Relaxed structures: Y6CSe3S2

Films of Y6CSe3S2 with (010) faces were cut to different thicknesses. Each has the bulk's composition, and bare surfaces. Indices refer to the conventional cell of the ordered crystal (C2/m). On the hexagonal axes of the simpler crystal in which C and S aren't told apart, (010) is of the type {11-20}. The in-plane lattice was held at the bulk's, and all atoms relaxed.

The (010) surface of Y6CSe3S2 (C2/m), 5.8 Å film, relaxed in r2SCAN (VASP):
12
Lattice="6.9374 -0.0051 0 -2.2082 6.4273 0 0 0 17.0166" pbc="T T F"
Se 2.365 3.211 6.385
S 0 0 6.549
Y 4.83 1.749 6.818
Y -0.1 4.674 6.818
Se 3.469 -0.003 8.508
Y 1.028 1.688 8.508
C -1.104 3.214 8.508
Y 3.701 4.734 8.508
Y 4.83 1.749 10.198
Y -0.1 4.674 10.198
S 0 0 10.467
Se 2.365 3.211 10.632

The (010) surface of Y6CSe3S2 (C2/m), 5.8 Å film, relaxed in PBEsol (GPAW):
12
Lattice="6.8514 0 0 -2.1761 6.3383 0 0 0 17.0166" pbc="T T F"
Se 2.338 3.169 6.394
S 0 0 6.562
Y 4.768 1.724 6.839
Y -0.093 4.615 6.839
Se 3.426 0 8.508
Y 1.028 1.66 8.508
C -1.088 3.169 8.508
Y 3.647 4.679 8.508
Y 4.768 1.724 10.177
Y -0.093 4.615 10.177
S 0 0 10.455
Se 2.338 3.169 10.623

The (010) surface of Y6CSe3S2 (C2/m), 17.4 Å film, relaxed in r2SCAN (VASP):
36
Lattice="6.9374 -0.0051 0 -2.2082 6.4273 0 0 0 28.6002" pbc="T T F"
Se 2.365 3.211 6.308
S 0 0 6.436
Y 4.843 1.77 6.758
Y -0.114 4.652 6.758
Se 3.469 -0.003 8.39
Y 0.981 1.689 8.376
C -1.104 3.214 8.402
Y 3.748 4.733 8.376
Y 4.838 1.752 10.255
Y -0.109 4.67 10.255
S 0 0 10.361
Se 2.365 3.211 10.451
Se 3.469 -0.003 12.28
S -1.104 3.214 12.356
Y 0.997 1.446 12.484
Y 3.733 4.976 12.484
C 0 0 14.3
Y 4.9 1.497 14.3
Se 2.365 3.211 14.3
Y -0.171 4.926 14.3
Y 0.997 1.446 16.116
Y 3.733 4.976 16.116
S -1.104 3.214 16.245
Se 3.469 -0.003 16.32
Se 2.365 3.211 18.149
S 0 0 18.239
Y 4.838 1.752 18.346
Y -0.109 4.67 18.346
Se 3.469 -0.003 20.21
Y 0.981 1.689 20.224
C -1.104 3.214 20.198
Y 3.748 4.733 20.224
Y 4.843 1.77 21.843
Y -0.114 4.652 21.843
S 0 0 22.164
Se 2.365 3.211 22.293

The (010) surface of Y6CSe3S2 (C2/m), 17.4 Å film, relaxed in PBEsol (GPAW):
36
Lattice="6.8514 0 0 -2.1761 6.3383 0 0 0 28.6002" pbc="T T F"
Se 2.338 3.169 6.402
S 0 0 6.537
Y 4.779 1.74 6.872
Y -0.104 4.598 6.872
Se 3.426 0 8.49
Y 0.982 1.666 8.469
C -1.088 3.169 8.485
Y 3.693 4.672 8.469
Y 4.775 1.727 10.321
Y -0.1 4.611 10.321
S 0 0 10.415
Se 2.338 3.169 10.519
Se 3.426 0 12.301
S -1.088 3.169 12.386
Y 0.988 1.432 12.504
Y 3.687 4.907 12.504
C 0 0 14.3
Y 4.826 1.484 14.3
Se 2.338 3.169 14.3
Y -0.151 4.854 14.3
Y 0.988 1.432 16.096
Y 3.687 4.907 16.096
S -1.088 3.169 16.215
Se 3.426 0 16.299
Se 2.338 3.169 18.081
S 0 0 18.185
Y 4.775 1.727 18.279
Y -0.1 4.611 18.279
Se 3.426 0 20.11
Y 0.982 1.666 20.131
C -1.088 3.169 20.115
Y 3.693 4.672 20.131
Y 4.779 1.74 21.728
Y -0.104 4.598 21.728
S 0 0 22.063
Se 2.338 3.169 22.199
